Relaxed structures: Ag2InGaS4

One point defect at a time was put into Ag2InGaS4: Ag-on-Ga antisite; Ag vacancy (site 2 of 2); In vacancy. The perfect cell has 32 atoms. Its lattice was held, and the atoms relaxed.

A neutral Ag-on-Ga antisite in Ag2InGaS4 (I-4), 32-atom cell, spin-polarized, relaxed in PBE (VASP):
{"group": "I-4", "cell": {"a": 8.266, "c": 22.139}, "sites": [["Ag", "2a", 0, 0, 0], ["Ag", "4e", 0, 0, 0.2444], ["Ag", "4f", 0, 0.5, 0.5049], ["Ag", "8g", 0.2463, 0.2483, 0.6267], ["Ga", "2b", 0, 0, 0.5], ["Ga", "2c", 0, 0.5, 0.25], ["Ga", "2d", 0, 0.5, 0.75], ["In", "8g", 0.2429, 0.7485, 0.6255], ["S", "8g", 0, 0.2454, 0.936], ["S", "8g", 0.0016, 0.737, 0.6941], ["S", "8g", 0.0041, 0.2326, 0.4409], ["S", "8g", 0.0054, 0.7279, 0.1891]]}

A neutral Ag vacancy (site 2 of 2) in Ag2InGaS4 (I-4), 32-atom cell, spin-polarized, relaxed in PBE (VASP):
{"group": "I-4", "cell": {"a": 8.266, "c": 22.139}, "sites": [["Ag", "2b", 0, 0, 0.5], ["Ag", "2c", 0, 0.5, 0.25], ["Ag", "2d", 0, 0.5, 0.75], ["Ag", "8g", 0.2395, 0.7536, 0.879], ["Ga", "8g", 0.2464, 0.2521, 0.8769], ["In", "4e", 0, 0, 0.2505], ["In", "4f", 0, 0.5, 0.5032], ["S", "8g", 0.0157, 0.7531, 0.6833], ["S", "8g", 0.0162, 0.255, 0.434], ["S", "8g", 0.0196, 0.7536, 0.1841], ["S", "8g", 0.0238, 0.2434, 0.9384]]}

A neutral In vacancy in Ag2InGaS4 (I-4), 32-atom cell, relaxed in PBE (VASP):
{"group": "I-4", "cell": {"a": 8.266, "c": 22.139}, "sites": [["Ag", "4e", 0, 0, 0.2482], ["Ag", "4f", 0, 0.5, 0.5102], ["Ag", "8g", 0.2386, 0.2501, 0.8774], ["Ga", "8g", 0.2427, 0.746, 0.878], ["In", "2b", 0, 0, 0.5], ["In", "2c", 0, 0.5, 0.25], ["In", "2d", 0, 0.5, 0.75], ["S", "8g", 0.0154, 0.2508, 0.6845], ["S", "8g", 0.0174, 0.7509, 0.4346], ["S", "8g", 0.0175, 0.7602, 0.9362], ["S", "8g", 0.0207, 0.2542, 0.183]]}
